Relaxed structures: WGeSi

One point defect at a time was put into WGeSi: Ge vacancy; Si-on-Ge antisite; Ge-on-W antisite. The perfect cell has 27 atoms. Its lattice was held, and the atoms relaxed.

A neutral Si-on-Ge antisite in WGeSi (I4mm), 27-atom cell, relaxed in PBEsol (GPAW):
{"group": "I4mm", "cell": {"a": 9.771, "c": 8.013}, "sites": [["Ge", "8c", 0.1667, 0.1667, 0.8346], ["Ge", "8d", 0, 0.3338, 0.3341], ["Si", "2a", 0, 0, 0.3365], ["Si", "2a", 0, 0, 0.6595], ["Si", "8c", 0.1649, 0.1649, 0.1641], ["Si", "8d", 0, 0.3329, 0.6617], ["W", "2a", 0, 0, 0.007], ["W", "8c", 0.1657, 0.1657, 0.5017], ["W", "8d", 0, 0.3331, 0.003]]}
